Crystal record: CuHg2GaSe2S2 (Cm)

CuHg2GaSe2S2 was derived from CuHg2GaSe4 (I-4) by rearranging the Cu and Hg atoms into a pattern of space group I-42m, then making a 2 + 2 superlattice of Se and S (110) planes ({100} on the underlying tetragonal axes).

How was it computed?
The geometry is from r2SCAN (VASP, 500 eV cutoff) under symmetry constraints. Single-point runs followed with the hybrid HSE06 (VASP). Values from PBEsol (GPAW) follow a separate relaxation.

Computing times, on virtual CPUs of a shared Intel Xeon server
Method | k-points | One run
r2SCAN (VASP) | 4×4×4 | not given
r2SCAN (GPAW) | 4×4×4 | 4.1 min on 8 CPUs
PBEsol (GPAW) | 4×4×4 | 2.7 min on 8 CPUs
HSE06 (VASP) | 3×3×2 | not given
N12-SX (VASP) | 2×2×2 | not given
One run is the wall time to compute the 16-atom cell from scratch, at fixed geometry with those k-points, plus any analysis of its bands, orbitals and charges, which differs between methods. Semilocal runs correct the energies, forces and stresses of N12-SX (VASP) for a coarse k-mesh, and a single run's time leaves them out.

Spin-orbit coupling is left out of the properties listed below, though the crystal holds Hg. The formation energy's elemental references include the S8 molecule.

Where are the atoms?
data_CuHg2GaSe2S2
_symmetry_space_group_name_H-M 'Cm'
_symmetry_Int_Tables_number 8
_cell_length_a 11.737
_cell_length_b 8.04
_cell_length_c 8.057
_cell_angle_alpha 90
_cell_angle_beta 90.04
_cell_angle_gamma 90
loop_
_atom_site_label
_atom_site_fract_x
_atom_site_fract_y
_atom_site_fract_z
Hg1 0.2443 0.2518 0.0095
Hg2 0.2556 0.2516 0.4946
Ga1 0.5037 0 0.2548
Ga2 0.9968 0 0.7424
S1 0.1066 0.2529 0.2565
Se1 0.1085 0.2537 0.7449
S2 0.8943 0 0.4972
Se2 0.3913 0 0.9999
Se3 0.8945 0 0.0058
S3 0.3911 0 0.4906
Cu1 0.0084 0 0.2651
Cu2 0.49 0 0.7331

What is known of its stability?
At 0 K, the machine-learned potential SevenNet-0 finds no imaginary vibration at the zone centre.

What does the calculation predict?
Method | Band gap (eV) | Formation energy (eV/atom) | Volume per atom (Å³)
r2SCAN | 0.00 | −0.412 | 23.76
HSE06 | 0.70 | n/a | n/a
PBEsol | 0.00 | −0.363 | 23.45

It has no band gap in r2SCAN. GAM in the program VASP disagrees on the volume per atom, giving 26.04 Å³.